Tetragonal Lu4Ho8Co3Pb2 from first principles

The starting structure is that of Lu12Fe3In2 (I4/mmm), with the Lu on one of its sites replaced by Ho, Fe replaced by Co, and In replaced by Pb.

Method
VASP relaxed the atoms and the lattice in PBE, with PBE PAW potentials (Co, Ho_3, Lu_3, Pb_d), a 520 eV cutoff, Gaussian smearing of 0.1 eV and 4×4×4 k-points along the computed cell's own vectors. The spins are collinear and spin–orbit coupling is left out, so no moment has an orbital part. An atom's moment is the part within a sphere round it, so the atoms' moments needn't add up to the cell's. In a test, such moments on V to Ni lay typically 0.2 to 0.4 μB from measured ordered moments.

Computing times, on virtual CPUs of a shared server
Method | k-points | Work | Runs | Total CPU time
PBE (VASP) | 4×4×4 | 1 cell of 17 atoms, relaxed | 4 | 3.9 h
A total includes any relaxation, mostly from another method's geometry, and further runs for band edges, spin states, other properties or references, whose cells and meshes can differ.

The 4f electrons of Ho are frozen in the core, as in Ho³⁺, so no computed moment includes theirs. By Hund's rules the free ion has 10 μB, from spin and orbit together, and a crystal's field can lower that. The PBE formation energy is against the pure elements, each relaxed by the same method, and has no fitted corrections. In a test on known compounds, such values lay typically 0.05 eV per atom from measured enthalpies, and over 0.18 in one case of ten. It doesn't show whether the crystal is stable against other compounds.

Results
Net spin moment of the 17-atom cell, without the 4f electrons of Ho: PBE gives 0.27 μB
Formation energy: PBE gives −0.261 eV/atom
Volume: PBE gives 26.18 Å³ per atom

In PBE the state given has parallel spins, and no gap or one of under 0.1 eV. Its spins started with sizes of 2.5 μB on Co. The crystal was relaxed from a start with parallel spins. No other order was tried, so the true one is left open. The relaxation kept the symmetry of the atoms and their starting spins. Any distortions of under 0.02 Å were then averaged out.

Structure
The crystal is tetragonal, I4/mmm (No. 139), with a = 9.649 Å, c = 9.562 Å. These and the sites are of the conventional cell, and the computed one has 17 atoms.

Element | Site | Position | Spin moment in PBE, without the 4f electrons of Ho (μB)
Co | 4e | 0, 0, 0.3562 | 0.15
Co | 2a | 0, 0, 0 | 0.67
Ho | 16n | 0, 0.2374, 0.1887 | −0.05
Lu | 8h | 0.3199, 0.3199, 0 | −0.04
Pb | 4c | 0, 1/2, 0 | 0.00